MgWS4 (C2/c)

MgWS4 was modelled from MgWO4 (C2/c) by replacing O by S.

Method
Structure relaxed by r2SCAN+rVV10 in our DFT code. Also run on that structure: G0W0@HSE06 (VASP) and TASK (VASP). Relaxed separately: rVV10 (our DFT code).

Computing times, on virtual CPUs of a shared AMD EPYC server
Method | k-points | One run
r2SCAN+rVV10 (our DFT code) | 4×4×5 | 50 s on 1 CPU
r2SCAN+rVV10 (VASP) | 4×4×5 | not given
rVV10 (our DFT code) | 4×4×5 | 28 s on 1 CPU
r2SCAN (VASP) | 4×4×5 | not given
TASK (VASP) | 4×4×5 | not given
HSE06 (our DFT code) | 3×3×3 | 64 s on 1 CPU
HSE12 (our DFT code) | 3×3×3 | 78 s on 1 CPU
G0W0@HSE06 (VASP) | 2×2×3 | not given
evGW0@r2SCAN (VASP) | 2×2×3 | not given
One run is the wall time to compute the 12-atom cell from scratch, at fixed geometry with those k-points, plus any analysis of its bands, orbitals and charges, which differs between methods.

The G0W0@HSE06 gap is rough, as its basis and k-mesh aren't fully converged. Spin-orbit coupling is left out of the properties listed below, though the crystal holds W. The formation energy's elemental references include the S8 molecule. TASK is a meta-GGA for band gaps, whose exchange depends strongly on the kinetic energy density, with LDA correlation.

Structure
data_MgWS4
_symmetry_space_group_name_H-M 'C2/c'
_symmetry_Int_Tables_number 15
_cell_length_a 7.123
_cell_length_b 15.203
_cell_length_c 5.924
_cell_angle_alpha 90
_cell_angle_beta 125.47
_cell_angle_gamma 90
loop_
_atom_site_label
_atom_site_fract_x
_atom_site_fract_y
_atom_site_fract_z
S1 0.2428 0.3187 0.2652
S2 0.274 0.0457 0.2728
Mg1 0 0.0693 0.75
W1 0 0.41 0.25

Mg has 6 S at 2.54 to 2.56 Å; W has 6 S at 2.18 to 2.67 Å.

Stability
At 0 K, r2SCAN+rVV10 finds it unstable, with imaginary vibration at the zone centre (down to 33i cm⁻¹).

Properties
Property | r2SCAN+rVV10 | G0W0@HSE06 | rVV10 | TASK
Band gap (eV) | 0.81 | 1.70 | 0.58 | 1.15
Formation energy (eV/atom) | −0.860 | n/a | −0.818 | n/a
Volume per atom (Å³) | 21.77 | n/a | 22.20 | n/a
Harmonic-mean electron mass (m_e) | 0.833 | n/a | 0.822 | n/a
Highest TO phonon at Γ (cm⁻¹) | 485 | n/a | 460 | n/a

In r2SCAN+rVV10 the gap is indirect; the valence edge is mainly S p; the conduction edge is mainly W d and S p. The self-consistent evGW0@r2SCAN in the program VASP gives a band gap of 1.69 eV.